Hexagonal Ru4GeSn from first principles

This crystal was derived from Ru4GeSi (P-6; itself made from Pd2Si by substitution) by replacing Si by Sn.

The geometry is from PBE (GPAW, 550 eV cutoff) under symmetry constraints. Values from the machine-learned potential PET-OMat-S follow a separate relaxation.

Computing times, on virtual CPUs of a shared server
Method | k-points | One run
PBE (GPAW) | 6×6×4 | 4 min on 8 CPUs
PET-OMat-S | n/a | under 1 s on 1 CPU
One run is the wall time to compute the 18-atom cell from scratch, at fixed geometry with those k-points, plus any analysis of its bands, orbitals and charges, which differs between methods.

A machine-learned potential finds that this structure, once disturbed, distorts and gains at least 92 meV per atom. The density of states is a broadened average over interpolated bands, and can be 20% or more from the value at the Fermi level itself.

Property | PBE | PET-OMat-S
Formation energy (eV/atom) | 0.238 | 0.243
Volume per atom (Å³) | 15.75 | 15.79
Density of states within 0.4 eV of E_F (states/eV per atom) | 1.30 | n/a

It has no band gap in PBE, and the states at the Fermi level are mainly Ru d.

At 0 K, PET-OMat-S finds it unstable, with imaginary vibration at the zone centre (down to 50i cm⁻¹). In PBE it is unstable against its elements.

The crystal is hexagonal (P-6). Its primitive cell in extended XYZ format, in Å:
18
Lattice="6.4497 0 0 -3.2249 5.5856 0 0 0 7.8671" pbc="T T T"
Sn 3.225 1.862 6.203
Sn 0 0 0
Sn 3.225 1.862 1.665
Ge 0 3.724 5.524
Ge 0 3.724 2.343
Ge 0 0 3.934
Ru 2.305 4.251 5.786
Ru -1.609 5.456 5.786
Ru -0.696 1.464 5.786
Ru 1.068 2.63 0
Ru 0.413 5.196 0
Ru -1.481 3.345 0
Ru 2.305 4.251 2.081
Ru -1.609 5.456 2.081
Ru -0.696 1.464 2.081
Ru 1.511 2.098 3.934
Ru 3.878 0.259 3.934
Ru 4.286 3.228 3.934